Relaxed structures: PtGe

Biaxial strain was applied to PtGe in the (001) plane. Positive strain is tensile. The atoms and the rest of the lattice relaxed, so that the only stress is the imposed one.

PtGe (Pnma), -0.8% biaxial strain in the (001) plane, relaxed in r2SCAN (VASP):
{"group": "Pnma", "cell": {"a": 5.73, "b": 3.688, "c": 6.17}, "sites": [["Ge", "4c", 0.1868, 0.25, 0.4141], ["Pt", "4c", 0.0018, 0.75, 0.1934]]}

PtGe (Pnma), -0.8% biaxial strain in the (001) plane, relaxed in PBEsol (GPAW):
{"group": "Pnma", "cell": {"a": 5.695, "b": 3.68, "c": 6.13}, "sites": [["Ge", "4c", 0.1843, 0.25, 0.4128], ["Pt", "4c", 0.0014, 0.25, 0.8093]]}

PtGe (Pnma), +0.8% biaxial strain in the (001) plane, relaxed in r2SCAN (VASP):
{"group": "Pnma", "cell": {"a": 5.823, "b": 3.747, "c": 6.064}, "sites": [["Ge", "4c", 0.1864, 0.25, 0.4113], ["Pt", "4c", 0.0034, 0.75, 0.1934]]}

PtGe (Pnma), +0.8% biaxial strain in the (001) plane, relaxed in PBEsol (GPAW):
{"group": "Pnma", "cell": {"a": 5.786, "b": 3.74, "c": 6.021}, "sites": [["Ge", "4c", 0.1848, 0.25, 0.4097], ["Pt", "4c", 0.0006, 0.25, 0.8091]]}

PtGe (Pnma), +1.6% biaxial strain in the (001) plane, relaxed in r2SCAN (VASP):
{"group": "Pnma", "cell": {"a": 5.869, "b": 3.777, "c": 6.016}, "sites": [["Ge", "4c", 0.1864, 0.25, 0.41], ["Pt", "4c", 0.0045, 0.75, 0.1934]]}

PtGe (Pnma), +1.6% biaxial strain in the (001) plane, relaxed in PBEsol (GPAW):
{"group": "Pnma", "cell": {"a": 5.832, "b": 3.769, "c": 5.97}, "sites": [["Ge", "4c", 0.1849, 0.25, 0.4082], ["Pt", "4c", 0.0001, 0.75, 0.191]]}

PtGe (Pnma), +1.6% biaxial strain in the (001) plane, other dimensions held, relaxed in r2SCAN (VASP):
{"group": "Pnma", "cell": {"a": 5.869, "b": 3.777, "c": 6.117}, "sites": [["Ge", "4c", 0.1879, 0.25, 0.4112], ["Pt", "4c", 0.0067, 0.75, 0.1944]]}

PtGe (Pnma), +1.6% biaxial strain in the (001) plane, other dimensions held, relaxed in PBEsol (GPAW):
{"group": "Pnma", "cell": {"a": 5.832, "b": 3.769, "c": 6.073}, "sites": [["Ge", "4c", 0.1862, 0.25, 0.4097], ["Pt", "4c", 0.0021, 0.75, 0.192]]}
